Relaxed structures: SrNbO3

Shear strain was applied to SrNbO3 between [010] and [100]. The strain is the decrease of the right angle between them, in hundredths of a radian. Only the atoms relaxed in the strained cells.

SrNbO3 (Pnma), relaxed in PBE (VASP):
{"group": "Pnma", "cell": {"a": 5.732, "b": 8.113, "c": 5.735}, "sites": [["Nb", "4b", 0, 0, 0.5], ["O", "4c", 0.003, 0.75, 0.5299], ["O", "8d", 0.2279, 0.5152, 0.2279], ["Sr", "4c", 0.0103, 0.25, 0.9994]]}

SrNbO3 (Pnma), +1.2% shear strain between [010] and [100], relaxed in PBE (VASP):
{"group": "P2_1/c", "cell": {"a": 8.112, "b": 5.735, "c": 5.732, "beta": 90.69}, "sites": [["Nb", "2c", 0, 0, 0.5], ["Nb", "2d", 0.5, 0, 0.5], ["O", "4e", 0.0155, 0.7272, 0.7274], ["O", "4e", 0.25, 0.0302, 0.503], ["O", "4e", 0.4848, 0.7292, 0.729], ["Sr", "4e", 0.2501, 0.5006, 0.4898]]}

SrNbO3 (Pnma), +2.4% shear strain between [010] and [100], relaxed in PBE (VASP):
{"group": "P2_1/c", "cell": {"a": 8.113, "b": 5.735, "c": 5.732, "beta": 91.38}, "sites": [["Nb", "2c", 0, 0, 0.5], ["Nb", "2d", 0.5, 0, 0.5], ["O", "4e", 0.0152, 0.7249, 0.7254], ["O", "4e", 0.2499, 0.0294, 0.5029], ["O", "4e", 0.4852, 0.7323, 0.7318], ["Sr", "4e", 0.2504, 0.5006, 0.4903]]}

SrNbO3 (Pnma), +3.6% shear strain between [010] and [100], relaxed in PBE (VASP):
{"group": "P2_1/c", "cell": {"a": 8.113, "b": 5.735, "c": 5.733, "beta": 92.06}, "sites": [["Nb", "2c", 0, 0, 0.5], ["Nb", "2d", 0.5, 0, 0.5], ["O", "4e", 0.0157, 0.7258, 0.7264], ["O", "4e", 0.2499, 0.0302, 0.5029], ["O", "4e", 0.485, 0.7325, 0.7318], ["Sr", "4e", 0.2503, 0.5006, 0.4904]]}
